Relaxed structures: Hf4PdGa

In Hf4PdGa, one Pd atom in 4 was replaced by Ni, Cd or Pt. All runs used one cell of 24 atoms, in which the atoms and the lattice relaxed.

Hf4PdGa (P4/mcc), relaxed in HSE06:
{"group": "P4/mcc", "cell": {"a": 6.674, "c": 5.333}, "sites": [["Ga", "2c", 0.5, 0.5, 0.25], ["Hf", "8m", 0.1566, 0.3435, 0.5], ["Pd", "2a", 0, 0, 0.25]]}

Ni substituting for Pd in Hf4PdGa (P4/mcc), 1 in 4, relaxed in r2SCAN:
{"group": "I422", "cell": {"a": 9.37, "c": 10.587}, "sites": [["Ga", "4c", 0, 0.5, 0], ["Ga", "4d", 0, 0.5, 0.25], ["Hf", "16k", 0.0914, 0.2456, 0.6217], ["Hf", "16k", 0.0941, 0.2503, 0.1246], ["Ni", "2b", 0, 0, 0.5], ["Pd", "2a", 0, 0, 0], ["Pd", "4e", 0, 0, 0.2532]]}

Ni substituting for Pd in Hf4PdGa (P4/mcc), 1 in 4, relaxed in PBEsol:
{"group": "I422", "cell": {"a": 9.312, "c": 10.467}, "sites": [["Ga", "4c", 0, 0.5, 0], ["Ga", "4d", 0, 0.5, 0.25], ["Hf", "16k", 0.0917, 0.2454, 0.6216], ["Hf", "16k", 0.0945, 0.2498, 0.1246], ["Ni", "2b", 0, 0, 0.5], ["Pd", "2a", 0, 0, 0], ["Pd", "4e", 0, 0, 0.2535]]}

Ni substituting for Pd in Hf4PdGa (P4/mcc), 1 in 4, relaxed in HSE06:
{"group": "I422", "cell": {"a": 9.407, "c": 10.624}, "sites": [["Ga", "4c", 0, 0.5, 0], ["Ga", "4d", 0, 0.5, 0.25], ["Hf", "16k", 0.0913, 0.2459, 0.6221], ["Hf", "16k", 0.0945, 0.2506, 0.1243], ["Ni", "2b", 0, 0, 0.5], ["Pd", "2a", 0, 0, 0], ["Pd", "4e", 0, 0, 0.2532]]}

Cd substituting for Pd in Hf4PdGa (P4/mcc), 1 in 4, relaxed in r2SCAN:
{"group": "I422", "cell": {"a": 9.463, "c": 10.626}, "sites": [["Cd", "2b", 0, 0, 0.5], ["Ga", "4c", 0, 0.5, 0], ["Ga", "4d", 0, 0.5, 0.25], ["Hf", "16k", 0.0923, 0.2496, 0.1256], ["Hf", "16k", 0.0969, 0.2546, 0.6257], ["Pd", "2a", 0, 0, 0], ["Pd", "4e", 0, 0, 0.2482]]}

Cd substituting for Pd in Hf4PdGa (P4/mcc), 1 in 4, relaxed in PBEsol:
{"group": "I422", "cell": {"a": 9.403, "c": 10.51}, "sites": [["Cd", "2b", 0, 0, 0.5], ["Ga", "4c", 0, 0.5, 0], ["Ga", "4d", 0, 0.5, 0.25], ["Hf", "16k", 0.0924, 0.249, 0.1256], ["Hf", "16k", 0.0974, 0.2543, 0.6258], ["Pd", "2a", 0, 0, 0], ["Pd", "4e", 0, 0, 0.2486]]}

Cd substituting for Pd in Hf4PdGa (P4/mcc), 1 in 4, relaxed in HSE06:
{"group": "I422", "cell": {"a": 9.517, "c": 10.637}, "sites": [["Cd", "2b", 0, 0, 0.5], ["Ga", "4c", 0, 0.5, 0], ["Ga", "4d", 0, 0.5, 0.25], ["Hf", "16k", 0.0922, 0.2495, 0.1259], ["Hf", "16k", 0.0978, 0.2548, 0.6246], ["Pd", "2a", 0, 0, 0], ["Pd", "4e", 0, 0, 0.2479]]}

Pt substituting for Pd in Hf4PdGa (P4/mcc), 1 in 4, relaxed in r2SCAN:
{"group": "I422", "cell": {"a": 9.392, "c": 10.669}, "sites": [["Ga", "4c", 0, 0.5, 0], ["Ga", "4d", 0, 0.5, 0.25], ["Hf", "16k", 0.0927, 0.2499, 0.125], ["Hf", "16k", 0.0933, 0.2493, 0.6244], ["Pd", "2a", 0, 0, 0], ["Pd", "4e", 0, 0, 0.2487], ["Pt", "2b", 0, 0, 0.5]]}

Pt substituting for Pd in Hf4PdGa (P4/mcc), 1 in 4, relaxed in PBEsol:
{"group": "I422", "cell": {"a": 9.329, "c": 10.567}, "sites": [["Ga", "4c", 0, 0.5, 0], ["Ga", "4d", 0, 0.5, 0.25], ["Hf", "16k", 0.0929, 0.2495, 0.125], ["Hf", "16k", 0.0937, 0.2491, 0.6245], ["Pd", "2a", 0, 0, 0], ["Pd", "4e", 0, 0, 0.2488], ["Pt", "2b", 0, 0, 0.5]]}

Pt substituting for Pd in Hf4PdGa (P4/mcc), 1 in 4, relaxed in HSE06:
{"group": "I422", "cell": {"a": 9.43, "c": 10.699}, "sites": [["Ga", "4c", 0, 0.5, 0], ["Ga", "4d", 0, 0.5, 0.25], ["Hf", "16k", 0.0926, 0.2499, 0.1251], ["Hf", "16k", 0.0934, 0.2489, 0.6241], ["Pd", "2a", 0, 0, 0], ["Pd", "4e", 0, 0, 0.2486], ["Pt", "2b", 0, 0, 0.5]]}
